Relaxed structures: Ta

Hydrostatic pressure was applied to Ta. The atoms and the lattice relaxed at each pressure.

Ta (Im-3m), at 2 GPa, relaxed in PBEsol (VASP):
{"group": "Im-3m", "cell": {"a": 3.273}, "sites": [["Ta", "2a", 0, 0, 0]]}

Ta (Im-3m), at 6 GPa, relaxed in PBEsol (VASP):
{"group": "Im-3m", "cell": {"a": 3.253}, "sites": [["Ta", "2a", 0, 0, 0]]}

Ta (Im-3m), at 6 GPa, relaxed in PBE (Quantum ESPRESSO):
{"group": "Im-3m", "cell": {"a": 3.287}, "sites": [["Ta", "2a", 0, 0, 0]]}

Ta (Im-3m), at 6 GPa, relaxed in r2SCAN (GPAW):
{"group": "Im-3m", "cell": {"a": 3.281}, "sites": [["Ta", "2a", 0, 0, 0]]}
